Computed properties of La2MnFeO6 (R-3)

The starting structure is that of LaFeO3 (R-3c), with half of the Fe replaced by Mn in one ordered arrangement.

Method
Structure relaxed by PBE in the program VASP. Relaxed separately: the machine-learned potential PET-OMat-S.

Computing times, on virtual CPUs of a shared server
Method | k-points | One run
PBE (VASP) | 7×7×7 | 2.5 min on 8 CPUs
PET-OMat-S | n/a | under 1 s on 1 CPU
One run is the wall time to compute the 10-atom cell from scratch, at fixed geometry with those k-points, plus any analysis of its bands, orbitals and charges, which differs between methods.

A machine-learned potential finds that this structure, once disturbed, distorts and gains at least 19 meV per atom. The density of states is a broadened average over interpolated bands, and can be 20% or more from the value at the Fermi level itself. PBE often misses the gap of magnetic compounds like this one. The formation energy's elemental references include antiferromagnetic fcc Mn. Bulk La2MnFeO6 was computed with parallel spins. At its relaxed geometry under PBE, one antiparallel start ends about 100 meV per magnetic atom higher, and no other order was tried.

Properties
Property | Method and value
Formation energy (eV/atom) | PBE gives −2.550
Spin moment per atom (μB) | PBE gives 0.70
Volume per atom (Å³) | PBE gives 11.92, PET-OMat-S gives 12.45
Density of states at E_F (states/eV per atom) | PBE gives 0.33

It has no band gap in PBE, and the states at the Fermi level are mainly Fe d.

Experiment
A sample of this composition has been made, with a cell that fits Pm-3m (quoted by Jucá et al., 2022).

Stability
At 0 K, PET-OMat-S finds it unstable, with imaginary vibration at the zone centre (down to 372i cm⁻¹).

Structure
{"space_group": "R-3 (No. 148, hexagonal axes)", "abc_angstrom": [5.57, 5.57, 13.312], "angles": [90, 90, 120], "sites": [["O", "18f", 0.234, 0.3427, 0.0846], ["Mn", "3b", 0, 0, 0.5], ["Fe", "3a", 0, 0, 0], ["La", "6c", 0, 0, 0.2504]]}